Relaxed structures: RuCo3Si8

A uniaxial stress strained RuCo3Si8 along [1-100]. Positive strain is tensile. Indices refer to the conventional cell of the ordered crystal (R-3m). On the cubic axes of the simpler crystal in which Co and Ru aren't told apart, [1-100] is of the type <211>. The atoms and the rest of the lattice relaxed, so that the only stress is the imposed one.

RuCo3Si8 (R-3m), -1.2% uniaxial strain along [1-100], relaxed in PBE:
{"group": "C2/m", "cell": {"a": 6.483, "b": 3.813, "c": 13.153, "beta": 99.85}, "sites": [["Co", "2a", 0, 0, 0], ["Co", "4i", 0.2462, 0.5, 0.2396], ["Ru", "2d", 0, 0.5, 0.5], ["Si", "4i", 0.0608, 0, 0.1785], ["Si", "4i", 0.0672, 0.5, 0.6969], ["Si", "4i", 0.1853, 0.5, 0.0603], ["Si", "4i", 0.193, 0, 0.5858]]}

RuCo3Si8 (R-3m), +1.2% uniaxial strain along [1-100], relaxed in PBE:
{"group": "C2/m", "cell": {"a": 6.64, "b": 3.763, "c": 13.078, "beta": 99.36}, "sites": [["Co", "2a", 0, 0, 0], ["Co", "4i", 0.2469, 0.5, 0.2396], ["Ru", "2d", 0, 0.5, 0.5], ["Si", "4i", 0.0584, 0, 0.1793], ["Si", "4i", 0.0642, 0.5, 0.6972], ["Si", "4i", 0.1881, 0.5, 0.0597], ["Si", "4i", 0.1973, 0, 0.5852]]}

RuCo3Si8 (R-3m), +2.4% uniaxial strain along [1-100], relaxed in PBE:
{"group": "C2/m", "cell": {"a": 6.719, "b": 3.737, "c": 13.044, "beta": 99.14}, "sites": [["Co", "2a", 0, 0, 0], ["Co", "4i", 0.247, 0.5, 0.2396], ["Ru", "2d", 0, 0.5, 0.5], ["Si", "4i", 0.057, 0, 0.1797], ["Si", "4i", 0.0628, 0.5, 0.6972], ["Si", "4i", 0.1895, 0.5, 0.0595], ["Si", "4i", 0.1994, 0, 0.5846]]}

RuCo3Si8 (R-3m), +2.4% uniaxial strain along [1-100], other dimensions held, relaxed in PBE:
{"group": "C2/m", "cell": {"a": 6.719, "b": 3.788, "c": 13.123, "beta": 99.83}, "sites": [["Co", "2a", 0, 0, 0], ["Co", "4i", 0.2462, 0.5, 0.2396], ["Ru", "2d", 0, 0.5, 0.5], ["Si", "4i", 0.057, 0, 0.1799], ["Si", "4i", 0.064, 0.5, 0.6973], ["Si", "4i", 0.1888, 0.5, 0.0592], ["Si", "4i", 0.1984, 0, 0.5845]]}
